Relaxed structures from a DFT study of β-Ga2O3 (C2/m) with Ti on 2.5% of the Ga sites (9.5×10²⁰ cm⁻³); periodic array of neutral dopants, site beside 6 O, at the undoped r2SCAN lattice

They can include metastable forms, forms that only their symmetry keeps from distorting, and reference structures, such as a clean host or a free molecule. Many lattices were held, and may come from another functional.

A doped cell (39 Ga, 60 O and 1 Ti atoms, net moment 0.9 μB), relaxed in r2SCAN on the undoped crystal's lattice:
100
Lattice="4.7396 7.5993 5.6432 -4.7396 7.5993 -5.6432 -2.7772 0 11.2817" pbc="T T T"
Ga -4.041 7.598 -3.979
O -3.566 7.598 -2.207
Ga -3.927 6.079 -1.052
Ga -3.923 9.122 -1.053
O -2.035 3.038 -0.358
O -2.034 6.079 -0.358
O -2.035 9.121 -0.358
O -2.042 12.16 -0.347
O -4.087 7.6 0.345
Ga -2.201 4.559 1.039
Ga -2.201 7.6 1.039
Ga -2.209 10.639 1.045
O -0.301 1.517 1.381
O -0.297 4.555 1.376
O -0.297 7.604 1.376
O -0.301 10.641 1.381
O -0.302 13.679 1.376
Ga 0.702 3.035 1.663
Ga 0.688 6.079 1.665
Ga -5.393 7.615 1.669
Ga 0.702 9.124 1.663
Ga 0.699 12.161 1.664
O -2.575 3.042 2.201
O -2.57 6.079 2.198
O -2.575 9.117 2.201
O -2.575 12.158 2.203
O 1.177 3.041 3.436
O 1.183 6.079 3.434
O -4.948 7.597 3.443
O 1.177 9.118 3.436
O 1.174 12.16 3.436
Ga -2.092 3.042 3.973
Ga -2.097 6.079 3.974
Ga -2.092 9.117 3.973
Ga -2.094 12.15 3.973
O -1.09 1.525 4.259
O -1.094 4.562 4.26
O -1.094 7.597 4.26
O -1.09 10.634 4.259
O -1.107 13.679 4.273
Ga 0.812 4.56 4.595
Ga -5.32 6.079 4.6
Ga 0.812 7.599 4.595
Ga -5.314 9.117 4.598
Ga 0.817 10.636 4.591
O -3.422 3.056 5.287
O -3.425 6.079 5.287
O 2.698 7.598 5.297
O -3.422 9.103 5.287
O -3.424 12.095 5.277
O 0.646 3.04 5.992
O 0.644 6.079 5.994
O -5.486 7.595 5.994
O 0.646 9.119 5.992
O 0.653 12.158 5.988
Ga -3.59 4.569 6.685
Ga 2.529 6.079 6.692
Ga -3.59 7.59 6.685
Ga 2.531 9.12 6.689
Ga -3.587 10.612 6.681
O -1.674 1.519 7.02
O -1.68 4.564 7.021
O -1.68 7.595 7.021
O -1.674 10.64 7.02
O -1.646 13.679 7.023
Ga -0.683 3.043 7.302
Ga -0.678 6.079 7.314
Ga -0.683 9.116 7.302
Ga -0.654 12.143 7.312
O -3.953 3.056 7.844
O -3.956 6.079 7.847
O 2.165 7.6 7.847
O -3.953 9.103 7.844
O -3.958 12.104 7.865
O -0.212 3.031 9.075
O -0.197 6.079 9.09
O -0.212 9.128 9.075
O -0.208 12.162 9.086
Ga -3.477 3.041 9.616
Ga -3.475 6.079 9.618
Ga 2.646 7.608 9.616
Ga -3.477 9.118 9.616
Ga -3.486 12.149 9.635
O -2.479 1.523 9.914
O -2.477 4.56 9.905
O -2.477 7.599 9.905
O -2.479 10.636 9.914
O -2.491 13.679 9.89
Ga -0.57 4.546 10.231
Ga -0.57 7.613 10.231
Ga -0.574 10.641 10.242
O 1.315 7.663 10.921
O -0.747 3.031 11.635
O -0.757 6.079 11.634
O -0.747 9.128 11.635
O -0.747 12.164 11.637
Ti 1.166 6.079 12.343
Ga 1.153 9.146 12.324
O 0.781 7.654 13.508
Ga 1.253 7.61 15.278
